ZrVMoGa4 (I-4m2)

ZrVMoGa4 was built from ZrV2Ga4 (I4/mmm) by replacing 50% of the V by Mo in an ordered pattern.

How was it computed?
The geometry is from r2SCAN (our DFT code, 500 eV cutoff) under symmetry constraints. Values from the hybrid HSE06 (our DFT code) and PBEsol (our DFT code) follow a separate relaxation.

Computing times, on virtual CPUs of a shared Intel Xeon server
Method | k-points | One run
r2SCAN (our DFT code) | 10×10×10 | 2.8 min on 1 CPU
PBEsol (our DFT code) | 10×10×10 | 2.3 min on 1 CPU
LAK (VASP) | 10×10×10 | not given
r2SCAN-L (VASP) | 10×10×10 | not given
HSE06 (our DFT code) | 8×8×8 | 3.9 min on 8 CPUs
One run is the wall time to compute the 7-atom cell from scratch, at fixed geometry with those k-points, plus any analysis of its bands, orbitals and charges, which differs between methods.

HSE06 tends to make a metal's bands too wide and its moments too large, so a GGA is often nearer to measurement. The density of states is a broadened average over interpolated bands, and can be 20% or more from the value at the Fermi level itself.

Where are the atoms?
The crystal is tetragonal, I-4m2 (No. 119), with a = 6.473 Å, c = 5.232 Å. Its sites are Mo 2d (1/2, 0, 1/4); V 2c (0, 1/2, 1/4); Ga 8g (0.304, 0.304, 0); Zr 2a (0, 0, 0).

What does the calculation predict?
Property | Method and value
Formation energy (eV/atom) | r2SCAN gives −0.417, HSE06 gives −0.431, PBEsol gives −0.412
Volume per atom (Å³) | r2SCAN gives 15.66, HSE06 gives 15.63, PBEsol gives 15.40
Bulk modulus (GPa) | r2SCAN gives 155, HSE06 gives 157, PBEsol gives 156
Density of states within 0.4 eV of E_F (states/eV per atom) | r2SCAN gives 0.49, HSE06 gives 0.39, PBEsol gives 0.53
Shear modulus (GPa) | r2SCAN gives 91, HSE06 gives 96, PBEsol gives 91
Debye temperature from elasticity (K) | r2SCAN gives 451, HSE06 gives 462, PBEsol gives 449

It has no band gap in r2SCAN, and the states at the Fermi level are mainly V d and Mo d. It has none in HSE06 either.

What is known of its stability?
At 0 K, PBEsol finds no imaginary vibration at the zone centre. Its r2SCAN energy of mixing from ZrV2Ga4 and ZrMo2Ga4 in the I4/mmm structure is −13 meV/atom.